ScInGaN3 (P3m1)

The starting structure is that of ScN (Fm-3m), with 1/3 of the Sc replaced by In and 1/3 of the Sc replaced by Ga in one ordered arrangement.

We optimised the atoms and lattice with plane-wave PBEsol in VASP, keeping the symmetry. We then ran G0W0@LDA (ABINIT) on the result. For comparison we relaxed it with the machine-learned potential PET-OMAD-S and SCAN (VASP).

Computing times, on virtual CPUs of a shared server
Method | k-points | One run
PBEsol (VASP) | 9×9×3 | not given
SCAN (VASP) | 9×9×3 | not given
HSE06 (VASP) | 5×5×2 | not given
G0W0@LDA (ABINIT) | 4×4×2 | 9 min on 6 CPUs
PET-OMAD-S | n/a | under 1 s on 1 CPU
One run is the wall time to compute the 6-atom cell from scratch, at fixed geometry with those k-points, plus any analysis of its bands, orbitals and charges, which differs between methods.

The G0W0@LDA k-mesh misses a band edge, which was reached by a step of 0.43 eV along the PBEsol bands.

The crystal is trigonal, P3m1 (No. 156), with a = 3.167 Å, c = 7.641 Å. Its sites are N 1b (1/3, 2/3, 0.813), 1a (0, 0, 0.507), 1c (2/3, 1/3, 0.178); Sc 1b (1/3, 2/3, 0.343); Ga 1c (2/3, 1/3, 0.661); In 1a (0, 0, 0.998). Sc has 6 N at 2.22 Å; In has 6 N at 2.29 to 2.31 Å; Ga has 6 N at 2.17 Å.

Property | Method and value
Band gap (eV) | PBEsol gives 1.54, G0W0@LDA gives 2.61, SCAN gives 2.03
Formation energy (eV/atom) | PBEsol gives −0.668, PET-OMAD-S gives −0.662
Volume per atom (Å³) | PBEsol gives 11.06, PET-OMAD-S gives 11.04, SCAN gives 11.12
Mean static permittivity | PBEsol gives 47.0
Bulk modulus (GPa) | PBEsol gives 203, PET-OMAD-S gives 194
Harmonic-mean electron mass (m_e) | PBEsol gives 0.366, SCAN gives 0.404

In PBEsol the gap is indirect; the valence edge is mainly N p; the conduction edge is mainly Sc d and In s. Local-orbital PBE in the program CP2K disagrees on the harmonic-mean electron mass, giving 0.165 m_e.

At 0 K, PBEsol finds no imaginary vibration at the zone centre.